Crystal record: ZnLi2SiS4 (Pmn21)

This crystal was modelled from MgCu2SiS4 (Pmn21) by replacing Mg by Mn, then replacing Mn by Zn, then replacing Cu by Li.

We optimised the atoms and lattice with plane-wave r2SCAN in our DFT code, keeping the symmetry. We then ran the hybrid HSE06 (VASP) and LDA+U (VASP; U = 4 eV on Cu d, U = 7.5 eV on Zn d) on the result. For comparison we relaxed it with PBEsol (our DFT code).

Computing times, on virtual CPUs of a shared AMD EPYC server
Method | k-points | One run
r2SCAN (our DFT code) | 4×4×4 | 70 s on 1 CPU
PBEsol (our DFT code) | 4×4×4 | 34 s on 1 CPU
LDA+U (VASP) | 4×4×4 | not given
MGGAC (VASP) | 4×4×4 | not given
B3LYP (our DFT code) | 2×2×2 | 43 s on 1 CPU
HSE06 (VASP) | 2×2×2 | not given
One run is the wall time to compute the 16-atom cell from scratch, at fixed geometry with those k-points, plus any analysis of its bands, orbitals and charges, which differs between methods.

The formation energy's elemental references include the S8 molecule.

data_ZnLi2SiS4
_symmetry_space_group_name_H-M 'Pmn21'
_symmetry_Int_Tables_number 31
_cell_length_a 7.33
_cell_length_b 6.804
_cell_length_c 6.19
_cell_angle_alpha 90
_cell_angle_beta 90
_cell_angle_gamma 90
loop_
_atom_site_label
_atom_site_fract_x
_atom_site_fract_y
_atom_site_fract_z
Zn1 0 0.644 0.5075
Si1 0 0.3355 0.0062
S1 0 0.6271 0.1283
S2 0 0.3343 0.6619
S3 0.2362 0.1784 0.115
Li1 0.2537 0.1679 0.5065

Li has 4 S at 2.38 to 2.45 Å; Zn has 4 S at 2.31 to 2.38 Å; Si has 4 S at 2.12 to 2.14 Å.

Property | r2SCAN | HSE06 | PBEsol | LDA+U
Band gap (eV) | 3.41 | 4.14 | 2.83 | 2.76
Formation energy (eV/atom) | −1.186 | n/a | −1.036 | n/a
Volume per atom (Å³) | 19.30 | n/a | 18.98 | n/a
Mean static permittivity | 7.0 | n/a | 7.4 | n/a
Bulk modulus (GPa) | n/a | n/a | 47 | n/a
Harmonic-mean electron mass (m_e) | 0.315 | n/a | 0.295 | 0.295

In r2SCAN the gap is direct; the valence edge is mainly S p.

At 0 K, r2SCAN finds no imaginary vibration at the zone centre.